Relaxed structures: Cu3Sn

Biaxial strain was applied to Cu3Sn in the (11-20) plane. Positive strain is tensile. The atoms and the rest of the lattice relaxed, so that the only stress is the imposed one.

Cu3Sn (P63/mmc), relaxed in BEEF-vdW (VASP):
{"group": "P6_3/mmc", "cell": {"a": 5.654, "c": 4.337}, "sites": [["Cu", "6h", 0.1553, 0.3107, 0.75], ["Sn", "2c", "1/3", "2/3", 0.25]]}

Cu3Sn (P63/mmc), relaxed in LDA (CP2K):
{"group": "P6_3/mmc", "cell": {"a": 5.477, "c": 4.179}, "sites": [["Cu", "6h", 0.1545, 0.3091, 0.75], ["Sn", "2c", "1/3", "2/3", 0.25]]}

Cu3Sn (P63/mmc), -1.5% biaxial strain in the (11-20) plane, relaxed in r2SCAN (our DFT code):
{"group": "Cmcm", "cell": {"a": 5.648, "b": 9.446, "c": 4.175}, "sites": [["Cu", "4c", 0, 0.1567, 0.25], ["Cu", "8g", 0.2285, 0.0784, 0.75], ["Sn", "4c", 0, 0.3362, 0.75]]}

Cu3Sn (P63/mmc), -1.5% biaxial strain in the (11-20) plane, relaxed in PBEsol (our DFT code):
{"group": "Cmcm", "cell": {"a": 5.619, "b": 9.394, "c": 4.156}, "sites": [["Cu", "4c", 0, 0.1571, 0.25], ["Cu", "8g", 0.2287, 0.0786, 0.75], ["Sn", "4c", 0, 0.3365, 0.75]]}

Cu3Sn (P63/mmc), -1.5% biaxial strain in the (11-20) plane, relaxed in r2SCAN+rVV10 (our DFT code):
{"group": "Cmcm", "cell": {"a": 5.616, "b": 9.395, "c": 4.161}, "sites": [["Cu", "4c", 0, 0.1569, 0.25], ["Cu", "8g", 0.229, 0.0787, 0.75], ["Sn", "4c", 0, 0.3362, 0.75]]}

Cu3Sn (P63/mmc), -1.5% biaxial strain in the (11-20) plane, relaxed in HSE06 (our DFT code):
{"group": "Cmcm", "cell": {"a": 5.637, "b": 9.427, "c": 4.303}, "sites": [["Cu", "4c", 0, 0.1582, 0.25], ["Cu", "8g", 0.2335, 0.0799, 0.75], ["Sn", "4c", 0, 0.3354, 0.75]]}

Cu3Sn (P63/mmc), -1.5% biaxial strain in the (11-20) plane, relaxed in LDA (CP2K):
{"group": "Cmcm", "cell": {"a": 5.59, "b": 9.344, "c": 4.116}, "sites": [["Cu", "4c", 0, 0.1567, 0.25], ["Cu", "8g", 0.2279, 0.0782, 0.75], ["Sn", "4c", 0, 0.3363, 0.75]]}

Cu3Sn (P63/mmc), +1.5% biaxial strain in the (11-20) plane, relaxed in r2SCAN (our DFT code):
{"group": "Cmcm", "cell": {"a": 5.431, "b": 9.734, "c": 4.302}, "sites": [["Cu", "4c", 0, 0.1527, 0.75], ["Cu", "8g", 0.236, 0.0768, 0.25], ["Sn", "4c", 0, 0.331, 0.25]]}

Cu3Sn (P63/mmc), +1.5% biaxial strain in the (11-20) plane, relaxed in PBEsol (our DFT code):
{"group": "Cmcm", "cell": {"a": 5.398, "b": 9.68, "c": 4.283}, "sites": [["Cu", "4c", 0, 0.1529, 0.75], ["Cu", "8g", 0.2367, 0.0769, 0.25], ["Sn", "4c", 0, 0.3308, 0.25]]}

Cu3Sn (P63/mmc), +1.5% biaxial strain in the (11-20) plane, relaxed in r2SCAN+rVV10 (our DFT code):
{"group": "Cmcm", "cell": {"a": 5.402, "b": 9.681, "c": 4.288}, "sites": [["Cu", "4c", 0, 0.1532, 0.75], ["Cu", "8g", 0.2365, 0.0769, 0.25], ["Sn", "4c", 0, 0.3309, 0.25]]}

Cu3Sn (P63/mmc), +1.5% biaxial strain in the (11-20) plane, relaxed in HSE06 (our DFT code):
{"group": "Cmcm", "cell": {"a": 5.445, "b": 9.714, "c": 4.434}, "sites": [["Cu", "4c", 0, 0.1566, 0.75], ["Cu", "8g", 0.2386, 0.0781, 0.25], ["Sn", "4c", 0, 0.332, 0.25]]}

Cu3Sn (P63/mmc), +1.5% biaxial strain in the (11-20) plane, relaxed in LDA (CP2K):
{"group": "Cmcm", "cell": {"a": 5.368, "b": 9.629, "c": 4.241}, "sites": [["Cu", "4c", 0, 0.152, 0.75], ["Cu", "8g", 0.2357, 0.0767, 0.25], ["Sn", "4c", 0, 0.3308, 0.25]]}

Cu3Sn (P63/mmc), +3% biaxial strain in the (11-20) plane, relaxed in r2SCAN (our DFT code):
{"group": "Cmcm", "cell": {"a": 5.351, "b": 9.878, "c": 4.366}, "sites": [["Cu", "4c", 0, 0.1501, 0.75], ["Cu", "8g", 0.2389, 0.0766, 0.25], ["Sn", "4c", 0, 0.3293, 0.25]]}

Cu3Sn (P63/mmc), +3% biaxial strain in the (11-20) plane, relaxed in PBEsol (our DFT code):
{"group": "Cmcm", "cell": {"a": 5.318, "b": 9.823, "c": 4.346}, "sites": [["Cu", "4c", 0, 0.1503, 0.75], ["Cu", "8g", 0.2397, 0.0766, 0.25], ["Sn", "4c", 0, 0.3288, 0.25]]}

Cu3Sn (P63/mmc), +3% biaxial strain in the (11-20) plane, relaxed in BEEF-vdW (VASP):
{"group": "Cmcm", "cell": {"a": 5.466, "b": 10.086, "c": 4.467}, "sites": [["Cu", "4c", 0, 0.1507, 0.75], ["Cu", "8g", 0.2398, 0.0763, 0.25], ["Sn", "4c", 0, 0.3289, 0.25]]}

Cu3Sn (P63/mmc), +3% biaxial strain in the (11-20) plane, relaxed in r2SCAN+rVV10 (our DFT code):
{"group": "Cmcm", "cell": {"a": 5.324, "b": 9.824, "c": 4.352}, "sites": [["Cu", "4c", 0, 0.1509, 0.75], ["Cu", "8g", 0.2393, 0.0766, 0.25], ["Sn", "4c", 0, 0.3292, 0.25]]}

Cu3Sn (P63/mmc), +3% biaxial strain in the (11-20) plane, relaxed in HISS (our DFT code):
{"group": "Cmcm", "cell": {"a": 5.383, "b": 9.815, "c": 4.492}, "sites": [["Cu", "4c", 0, 0.1566, 0.75], ["Cu", "8g", 0.2407, 0.078, 0.25], ["Sn", "4c", 0, 0.3314, 0.25]]}

Cu3Sn (P63/mmc), +3% biaxial strain in the (11-20) plane, relaxed in HSE06 (our DFT code):
{"group": "Cmcm", "cell": {"a": 5.397, "b": 9.857, "c": 4.5}, "sites": [["Cu", "4c", 0, 0.155, 0.75], ["Cu", "8g", 0.24, 0.0777, 0.25], ["Sn", "4c", 0, 0.3311, 0.25]]}

Cu3Sn (P63/mmc), +3% biaxial strain in the (11-20) plane, relaxed in LDA (CP2K):
{"group": "Cmcm", "cell": {"a": 5.284, "b": 9.771, "c": 4.304}, "sites": [["Cu", "4c", 0, 0.1492, 0.75], ["Cu", "8g", 0.2388, 0.0764, 0.25], ["Sn", "4c", 0, 0.329, 0.25]]}

Cu3Sn (P63/mmc), +3% biaxial strain in the (11-20) plane, other dimensions held, relaxed in r2SCAN (our DFT code):
{"group": "Cmcm", "cell": {"a": 5.537, "b": 9.878, "c": 4.366}, "sites": [["Cu", "4c", 0, 0.151, 0.75], ["Cu", "8g", 0.2335, 0.0764, 0.25], ["Sn", "4c", 0, 0.3315, 0.25]]}

Cu3Sn (P63/mmc), +3% biaxial strain in the (11-20) plane, other dimensions held, relaxed in PBEsol (our DFT code):
{"group": "Cmcm", "cell": {"a": 5.506, "b": 9.823, "c": 4.346}, "sites": [["Cu", "4c", 0, 0.1513, 0.75], ["Cu", "8g", 0.2343, 0.0765, 0.25], ["Sn", "4c", 0, 0.3312, 0.25]]}

Cu3Sn (P63/mmc), +3% biaxial strain in the (11-20) plane, other dimensions held, relaxed in r2SCAN+rVV10 (our DFT code):
{"group": "Cmcm", "cell": {"a": 5.507, "b": 9.824, "c": 4.352}, "sites": [["Cu", "4c", 0, 0.1517, 0.75], ["Cu", "8g", 0.2342, 0.0765, 0.25], ["Sn", "4c", 0, 0.3314, 0.25]]}

Cu3Sn (P63/mmc), +3% biaxial strain in the (11-20) plane, other dimensions held, relaxed in HSE06 (our DFT code):
{"group": "Cmcm", "cell": {"a": 5.525, "b": 9.857, "c": 4.5}, "sites": [["Cu", "4c", 0, 0.1553, 0.75], ["Cu", "8g", 0.2374, 0.0777, 0.25], ["Sn", "4c", 0, 0.332, 0.25]]}

Cu3Sn (P63/mmc), +3% biaxial strain in the (11-20) plane, other dimensions held, relaxed in LDA (CP2K):
{"group": "Cmcm", "cell": {"a": 5.477, "b": 9.771, "c": 4.304}, "sites": [["Cu", "4c", 0, 0.1502, 0.75], ["Cu", "8g", 0.2328, 0.0762, 0.25], ["Sn", "4c", 0, 0.3314, 0.25]]}
